Relaxed structures: TiNb2Al9

Hydrostatic pressure was applied to TiNb2Al9. The atoms and the lattice relaxed at each pressure.

TiNb2Al9 (Fmmm), relaxed in optPBE-vdW (VASP):
{"group": "Fmmm", "cell": {"a": 5.453, "b": 8.667, "c": 16.351}, "sites": [["Al", "4b", 0, 0, 0.5], ["Al", "8f", 0.25, 0.25, 0.25], ["Al", "8i", 0, 0, 0.1651], ["Al", "16j", 0.25, 0.25, 0.083], ["Nb", "8i", 0, 0, 0.3328], ["Ti", "4a", 0, 0, 0]]}

TiNb2Al9 (Fmmm), relaxed in LDA (Quantum ESPRESSO):
{"group": "Fmmm", "cell": {"a": 5.355, "b": 8.511, "c": 16.057}, "sites": [["Al", "4b", 0, 0, 0.5], ["Al", "8f", 0.25, 0.25, 0.25], ["Al", "8i", 0, 0, 0.165], ["Al", "16j", 0.25, 0.25, 0.083], ["Nb", "8i", 0, 0, 0.3328], ["Ti", "4a", 0, 0, 0]]}

TiNb2Al9 (Fmmm), at 2.5 GPa, relaxed in r2SCAN (our DFT code):
{"group": "Fmmm", "cell": {"a": 5.385, "b": 8.528, "c": 16.146}, "sites": [["Al", "4b", 0, 0, 0.5], ["Al", "8f", 0.25, 0.25, 0.25], ["Al", "8i", 0, 0, 0.1652], ["Al", "16j", 0.25, 0.25, 0.083], ["Nb", "8i", 0, 0, 0.3328], ["Ti", "4a", 0, 0, 0]]}

TiNb2Al9 (Fmmm), at 2.5 GPa, relaxed in PBEsol (our DFT code):
{"group": "Fmmm", "cell": {"a": 5.371, "b": 8.514, "c": 16.105}, "sites": [["Al", "4b", 0, 0, 0.5], ["Al", "8f", 0.25, 0.25, 0.25], ["Al", "8i", 0, 0, 0.1651], ["Al", "16j", 0.25, 0.25, 0.083], ["Nb", "8i", 0, 0, 0.3328], ["Ti", "4a", 0, 0, 0]]}

TiNb2Al9 (Fmmm), at 2.5 GPa, relaxed in optPBE-vdW (VASP):
{"group": "Fmmm", "cell": {"a": 5.417, "b": 8.603, "c": 16.244}, "sites": [["Al", "4b", 0, 0, 0.5], ["Al", "8f", 0.25, 0.25, 0.25], ["Al", "8i", 0, 0, 0.165], ["Al", "16j", 0.25, 0.25, 0.083], ["Nb", "8i", 0, 0, 0.3328], ["Ti", "4a", 0, 0, 0]]}

TiNb2Al9 (Fmmm), at 2.5 GPa, relaxed in r2SCAN+SOC (our DFT code):
{"group": "Fmmm", "cell": {"a": 5.385, "b": 8.527, "c": 16.147}, "sites": [["Al", "4b", 0, 0, 0.5], ["Al", "8f", 0.25, 0.25, 0.25], ["Al", "8i", 0, 0, 0.1651], ["Al", "16j", 0.25, 0.25, 0.083], ["Nb", "8i", 0, 0, 0.3328], ["Ti", "4a", 0, 0, 0]]}

TiNb2Al9 (Fmmm), at 5 GPa, relaxed in r2SCAN (our DFT code):
{"group": "Fmmm", "cell": {"a": 5.354, "b": 8.476, "c": 16.055}, "sites": [["Al", "4b", 0, 0, 0.5], ["Al", "8f", 0.25, 0.25, 0.25], ["Al", "8i", 0, 0, 0.1651], ["Al", "16j", 0.25, 0.25, 0.083], ["Nb", "8i", 0, 0, 0.3328], ["Ti", "4a", 0, 0, 0]]}

TiNb2Al9 (Fmmm), at 5 GPa, relaxed in PBEsol (our DFT code):
{"group": "Fmmm", "cell": {"a": 5.34, "b": 8.462, "c": 16.012}, "sites": [["Al", "4b", 0, 0, 0.5], ["Al", "8f", 0.25, 0.25, 0.25], ["Al", "8i", 0, 0, 0.165], ["Al", "16j", 0.25, 0.25, 0.083], ["Nb", "8i", 0, 0, 0.3328], ["Ti", "4a", 0, 0, 0]]}

TiNb2Al9 (Fmmm), at 5 GPa, relaxed in optPBE-vdW (VASP):
{"group": "Fmmm", "cell": {"a": 5.384, "b": 8.545, "c": 16.144}, "sites": [["Al", "4b", 0, 0, 0.5], ["Al", "8f", 0.25, 0.25, 0.25], ["Al", "8i", 0, 0, 0.1649], ["Al", "16j", 0.25, 0.25, 0.0829], ["Nb", "8i", 0, 0, 0.3328], ["Ti", "4a", 0, 0, 0]]}

TiNb2Al9 (Fmmm), at 5 GPa, relaxed in r2SCAN+SOC (our DFT code):
{"group": "Fmmm", "cell": {"a": 5.354, "b": 8.475, "c": 16.056}, "sites": [["Al", "4b", 0, 0, 0.5], ["Al", "8f", 0.25, 0.25, 0.25], ["Al", "8i", 0, 0, 0.1651], ["Al", "16j", 0.25, 0.25, 0.083], ["Nb", "8i", 0, 0, 0.3328], ["Ti", "4a", 0, 0, 0]]}

TiNb2Al9 (Fmmm), at 7.5 GPa, relaxed in r2SCAN (our DFT code):
{"group": "Fmmm", "cell": {"a": 5.326, "b": 8.427, "c": 15.971}, "sites": [["Al", "4b", 0, 0, 0.5], ["Al", "8f", 0.25, 0.25, 0.25], ["Al", "8i", 0, 0, 0.165], ["Al", "16j", 0.25, 0.25, 0.0829], ["Nb", "8i", 0, 0, 0.3328], ["Ti", "4a", 0, 0, 0]]}

TiNb2Al9 (Fmmm), at 7.5 GPa, relaxed in PBEsol (our DFT code):
{"group": "Fmmm", "cell": {"a": 5.311, "b": 8.413, "c": 15.926}, "sites": [["Al", "4b", 0, 0, 0.5], ["Al", "8f", 0.25, 0.25, 0.25], ["Al", "8i", 0, 0, 0.165], ["Al", "16j", 0.25, 0.25, 0.0829], ["Nb", "8i", 0, 0, 0.3328], ["Ti", "4a", 0, 0, 0]]}

TiNb2Al9 (Fmmm), at 7.5 GPa, relaxed in optPBE-vdW (VASP):
{"group": "Fmmm", "cell": {"a": 5.353, "b": 8.491, "c": 16.052}, "sites": [["Al", "4b", 0, 0, 0.5], ["Al", "8f", 0.25, 0.25, 0.25], ["Al", "8i", 0, 0, 0.1649], ["Al", "16j", 0.25, 0.25, 0.0829], ["Nb", "8i", 0, 0, 0.3328], ["Ti", "4a", 0, 0, 0]]}

TiNb2Al9 (Fmmm), at 7.5 GPa, relaxed in r2SCAN+SOC (our DFT code):
{"group": "Fmmm", "cell": {"a": 5.326, "b": 8.427, "c": 15.971}, "sites": [["Al", "4b", 0, 0, 0.5], ["Al", "8f", 0.25, 0.25, 0.25], ["Al", "8i", 0, 0, 0.165], ["Al", "16j", 0.25, 0.25, 0.083], ["Nb", "8i", 0, 0, 0.3328], ["Ti", "4a", 0, 0, 0]]}

TiNb2Al9 (Fmmm), at 10 GPa, relaxed in r2SCAN (our DFT code):
{"group": "Fmmm", "cell": {"a": 5.3, "b": 8.382, "c": 15.891}, "sites": [["Al", "4b", 0, 0, 0.5], ["Al", "8f", 0.25, 0.25, 0.25], ["Al", "8i", 0, 0, 0.165], ["Al", "16j", 0.25, 0.25, 0.0829], ["Nb", "8i", 0, 0, 0.3328], ["Ti", "4a", 0, 0, 0]]}

TiNb2Al9 (Fmmm), at 10 GPa, relaxed in PBEsol (our DFT code):
{"group": "Fmmm", "cell": {"a": 5.284, "b": 8.366, "c": 15.845}, "sites": [["Al", "4b", 0, 0, 0.5], ["Al", "8f", 0.25, 0.25, 0.25], ["Al", "8i", 0, 0, 0.1649], ["Al", "16j", 0.25, 0.25, 0.0829], ["Nb", "8i", 0, 0, 0.3328], ["Ti", "4a", 0, 0, 0]]}

TiNb2Al9 (Fmmm), at 10 GPa, relaxed in optPBE-vdW (VASP):
{"group": "Fmmm", "cell": {"a": 5.325, "b": 8.441, "c": 15.966}, "sites": [["Al", "4b", 0, 0, 0.5], ["Al", "8f", 0.25, 0.25, 0.25], ["Al", "8i", 0, 0, 0.1648], ["Al", "16j", 0.25, 0.25, 0.0829], ["Nb", "8i", 0, 0, 0.3328], ["Ti", "4a", 0, 0, 0]]}

TiNb2Al9 (Fmmm), at 10 GPa, relaxed in LDA (Quantum ESPRESSO):
{"group": "Fmmm", "cell": {"a": 5.242, "b": 8.312, "c": 15.718}, "sites": [["Al", "4b", 0, 0, 0.5], ["Al", "8f", 0.25, 0.25, 0.25], ["Al", "8i", 0, 0, 0.1647], ["Al", "16j", 0.25, 0.25, 0.0828], ["Nb", "8i", 0, 0, 0.3328], ["Ti", "4a", 0, 0, 0]]}

TiNb2Al9 (Fmmm), at 10 GPa, relaxed in r2SCAN+SOC (our DFT code):
{"group": "Fmmm", "cell": {"a": 5.3, "b": 8.382, "c": 15.892}, "sites": [["Al", "4b", 0, 0, 0.5], ["Al", "8f", 0.25, 0.25, 0.25], ["Al", "8i", 0, 0, 0.165], ["Al", "16j", 0.25, 0.25, 0.0829], ["Nb", "8i", 0, 0, 0.3328], ["Ti", "4a", 0, 0, 0]]}

TiNb2Al9 (Fmmm), at 10 GPa, relaxed in HSE06 (our DFT code):
{"group": "Fmmm", "cell": {"a": 5.292, "b": 8.397, "c": 15.865}, "sites": [["Al", "4b", 0, 0, 0.5], ["Al", "8f", 0.25, 0.25, 0.25], ["Al", "8i", 0, 0, 0.165], ["Al", "16j", 0.25, 0.25, 0.083], ["Nb", "8i", 0, 0, 0.3328], ["Ti", "4a", 0, 0, 0]]}
